Relaxed structures: WSnS4

In WSnS4, one W atom in 6 was replaced by Fe, Nb or Ta. All runs used one cell of 36 atoms, in which the atoms and the lattice relaxed.

WSnS4 (Cm), relaxed in r2SCAN+rVV10:
{"group": "Cm", "cell": {"a": 12.144, "b": 3.36, "c": 6.259, "beta": 100.01}, "sites": [["S", "2a", 0.1262, 0.5, 0.9061], ["S", "2a", 0.1285, 0, 0.3456], ["S", "2a", 0.3687, 0.5, 0.2508], ["S", "2a", 0.3731, 0, 0.8225], ["Sn", "2a", 0.4955, 0, 0.499], ["W", "2a", 0.0019, 0, 0.0072]]}

WSnS4 (Cm), relaxed in rVV10:
{"group": "Cm", "cell": {"a": 11.943, "b": 3.43, "c": 6.523, "beta": 100.0}, "sites": [["S", "2a", 0.1273, 0.5, 0.1657], ["S", "2a", 0.137, 0, 0.7622], ["S", "2a", 0.3679, 0.5, 0.6613], ["S", "2a", 0.3691, 0, 0.0898], ["Sn", "2a", 0.0123, 0.5, 0.5042], ["W", "2a", 0.4926, 0.5, 0.9855]]}

Fe substituting for W in WSnS4 (Cm), 1 in 6, spin-polarized, relaxed in r2SCAN+rVV10:
36
Lattice="5.1779 -5.0406 5.9283 -5.1779 -5.0406 -5.9283 6.9224 5.0406 -6.3401" pbc="T T T"
W 1.78 0.001 -12.206
S 3.017 0.005 -10.154
Sn 1.253 -1.687 -9.206
S 5.556 -3.36 -7.383
S 5.585 0.026 -7.332
S 5.585 3.334 -7.332
S -0.526 -1.676 -7.237
S 2.482 -1.674 -6.821
W 6.957 -1.682 -6.278
Fe 6.904 1.68 -6.258
W 0.876 -3.36 -6.139
S 5.113 -5.034 -4.712
S 5.113 -1.687 -4.712
S 5.125 1.68 -4.717
S -0.928 -3.36 -4.575
S 8.195 -1.685 -4.226
S 8.122 1.68 -4.239
S 2.129 -6.713 -4.075
S 2.145 -3.36 -4.115
S 2.129 -0.008 -4.075
Sn 6.448 -3.36 -3.25
Sn 6.431 0.007 -3.277
Sn 0.403 -5.019 -3.049
Sn 0.403 -1.702 -3.049
S 4.65 -3.36 -1.26
S 4.652 -0.004 -1.309
S 7.66 -0.006 -0.893
S 7.66 -3.36 -0.837
S 1.622 -8.401 -0.639
S 1.56 -5.005 -0.596
S 1.56 -1.716 -0.596
W 6.05 -5.036 -0.197
W 6.05 -1.685 -0.197
S 4.238 -5.061 1.393
S 4.238 -1.66 1.393
Sn 5.572 -3.36 2.818

Fe substituting for W in WSnS4 (Cm), 1 in 6, spin-polarized, relaxed in rVV10:
36
Lattice="5.0776 -5.1487 6.1543 -5.0776 -5.1487 -6.1543 6.7975 5.1487 -6.5898" pbc="T T T"
S 3.023 0.004 -10.597
Sn 1.147 -1.721 -9.591
S 5.438 -3.432 -7.587
S 5.472 0.054 -7.544
S 5.472 3.378 -7.544
S -0.518 -1.718 -7.449
S 2.505 -1.7 -7.071
Fe 6.783 1.716 -6.458
W 0.945 -3.432 -6.338
W 0.931 0.001 -6.32
W -4.956 -5.162 -6.055
S 4.969 -5.159 -4.996
S 4.969 -1.706 -4.996
S 4.951 1.716 -4.973
S -0.941 -3.432 -4.828
S 8.101 -1.721 -4.443
S 7.975 1.716 -4.441
S 2.126 -6.87 -4.277
S 2.182 -3.432 -4.318
S 2.126 0.005 -4.277
Sn 6.233 -3.432 -3.411
Sn 6.224 0.005 -3.437
Sn 0.325 -5.119 -3.174
Sn 0.325 -1.746 -3.174
S 4.56 0.001 -1.294
S 4.552 -3.432 -1.221
S 7.579 -3.432 -0.863
S 7.583 -0.016 -0.916
S 1.65 -8.581 -0.645
S 1.572 -5.096 -0.583
S 1.572 -1.769 -0.583
W 6.009 -1.718 -0.166
W 0.121 -6.852 0.099
S 4.092 -5.181 1.37
S 4.092 -1.684 1.37
Sn 5.322 -3.432 2.935

Nb substituting for W in WSnS4 (Cm), 1 in 6, relaxed in r2SCAN+rVV10:
36
Lattice="5.2134 -5.0775 6.0086 -5.2134 -5.0775 -6.0086 6.9005 5.0775 -6.3672" pbc="T T T"
S 2.951 0.004 -10.275
Sn 1.178 -1.686 -9.303
S 5.534 -3.385 -7.391
S 5.525 -0.069 -7.415
S 5.525 3.454 -7.415
S -0.532 -1.689 -7.236
S 2.454 -1.688 -6.828
W 0.878 -3.385 -6.154
W 0.873 0 -6.148
W -5.152 -5.051 -5.96
S 5.097 -5.068 -4.764
S 5.097 -1.702 -4.764
S 5.067 1.692 -4.707
S -0.982 -3.385 -4.611
S 8.165 -1.696 -4.267
S 8.182 1.693 -4.192
S 2.078 -6.758 -4.092
S 2.082 -3.385 -4.107
S 2.078 -0.012 -4.092
Sn 6.4 -3.385 -3.271
Sn 6.392 -0.006 -3.294
Sn 0.311 -5.072 -3.108
Sn 0.311 -1.698 -3.108
S 4.679 -3.385 -1.218
S 4.681 -0.003 -1.227
S 7.67 -3.385 -0.799
S 7.667 -0.004 -0.819
S 1.661 -5.15 -0.664
S 1.661 -1.62 -0.664
S 1.633 -8.463 -0.641
W 6.086 -1.692 -0.139
W 0.061 -6.796 0.049
Nb 0.105 -3.385 0.044
S 4.229 -5.083 1.409
S 4.229 -1.687 1.409
Sn 5.529 -3.385 2.888

Nb substituting for W in WSnS4 (Cm), 1 in 6, relaxed in rVV10:
36
Lattice="5.1148 -5.1825 6.2331 -5.1148 -5.1825 -6.2331 6.8286 5.1825 -6.656" pbc="T T T"
S 2.997 0.008 -10.777
Sn 1.108 -1.728 -9.713
S 5.475 -3.455 -7.658
S 5.448 -0.066 -7.676
S 5.448 3.521 -7.676
S -0.506 -1.733 -7.441
S 2.496 -1.728 -7.072
W 0.943 -0.005 -6.352
W 0.952 -3.455 -6.346
W -4.991 -5.162 -6.156
S 4.993 -5.176 -5.071
S 4.993 -1.734 -5.071
S 4.94 1.728 -5.006
S -0.985 -3.455 -4.841
S 8.112 -1.735 -4.544
S 8.111 1.728 -4.482
S 2.122 -6.899 -4.302
S 2.131 -3.455 -4.3
S 2.122 -0.011 -4.302
Sn 6.216 -3.455 -3.457
Sn 6.223 0 -3.48
Sn 0.258 -5.182 -3.233
Sn 0.258 -1.728 -3.233
S 4.602 -3.455 -1.211
S 4.609 0.005 -1.208
S 7.611 -3.455 -0.825
S 7.611 0 -0.839
S 1.672 -8.638 -0.672
S 1.68 -5.25 -0.687
S 1.68 -1.66 -0.687
W 6.058 -1.722 -0.119
W 0.123 -6.931 0.077
Nb 0.111 -3.455 0.074
S 4.121 -5.191 1.383
S 4.121 -1.719 1.383
Sn 5.37 -3.455 2.971

Ta substituting for W in WSnS4 (Cm), 1 in 6, relaxed in r2SCAN+rVV10:
36
Lattice="5.2207 -5.0743 6.0051 -5.2207 -5.0743 -6.0051 6.9217 5.0743 -6.3737" pbc="T T T"
S 2.967 0.006 -10.286
Sn 1.193 -1.677 -9.295
S 5.553 -3.383 -7.399
S 5.555 -0.049 -7.415
S 5.555 3.432 -7.415
S -0.534 -1.685 -7.24
S 2.455 -1.687 -6.831
W 0.87 -3.383 -6.163
W 0.87 0 -6.148
W -5.166 -5.044 -5.955
S 5.118 -5.061 -4.774
S 5.118 -1.704 -4.774
S 5.101 1.691 -4.713
S -0.982 -3.383 -4.613
S 8.187 -1.697 -4.281
S 8.209 1.691 -4.202
S 2.087 -6.752 -4.095
S 2.083 -3.383 -4.114
S 2.087 -0.014 -4.095
Sn 6.423 -3.383 -3.274
Sn 6.414 -0.015 -3.29
Sn 0.319 -5.069 -3.118
Sn 0.319 -1.697 -3.118
S 4.686 -3.383 -1.221
S 4.686 -0.006 -1.235
S 7.678 -3.383 -0.801
S 7.676 -0.005 -0.826
S 1.662 -5.131 -0.661
S 1.662 -1.635 -0.661
S 1.633 -8.457 -0.64
W 6.091 -1.691 -0.143
W 0.055 -6.796 0.05
Ta 0.118 -3.383 0.055
S 4.242 -5.078 1.409
S 4.242 -1.688 1.409
Sn 5.553 -3.383 2.888

Ta substituting for W in WSnS4 (Cm), 1 in 6, relaxed in rVV10:
36
Lattice="5.1152 -5.1788 6.2377 -5.1152 -5.1788 -6.2377 6.8381 5.1788 -6.6694" pbc="T T T"
S 3.009 0.011 -10.807
Sn 1.117 -1.718 -9.716
S 5.481 -3.453 -7.675
S 5.462 -0.047 -7.682
S 5.462 3.5 -7.682
S -0.507 -1.729 -7.449
S 2.497 -1.725 -7.08
W 0.946 -3.453 -6.358
W 0.943 -0.004 -6.358
W -4.994 -5.155 -6.161
S 5.003 -5.17 -5.09
S 5.003 -1.735 -5.09
S 4.957 1.726 -5.009
S -0.984 -3.453 -4.85
S 8.124 -1.737 -4.569
S 8.121 1.726 -4.494
S 2.128 -6.895 -4.307
S 2.134 -3.453 -4.311
S 2.128 -0.01 -4.307
Sn 6.218 -3.453 -3.465
Sn 6.232 -0.008 -3.478
Sn 0.27 -5.178 -3.247
Sn 0.27 -1.727 -3.247
S 4.606 -3.453 -1.216
S 4.608 0.003 -1.211
S 7.613 -3.453 -0.825
S 7.612 -0.001 -0.842
S 1.672 -8.631 -0.68
S 1.676 -5.228 -0.687
S 1.676 -1.677 -0.687
W 6.059 -1.722 -0.12
W 0.121 -6.929 0.077
Ta 0.111 -3.453 0.081
S 4.125 -5.188 1.382
S 4.125 -1.717 1.382
Sn 5.377 -3.453 2.972
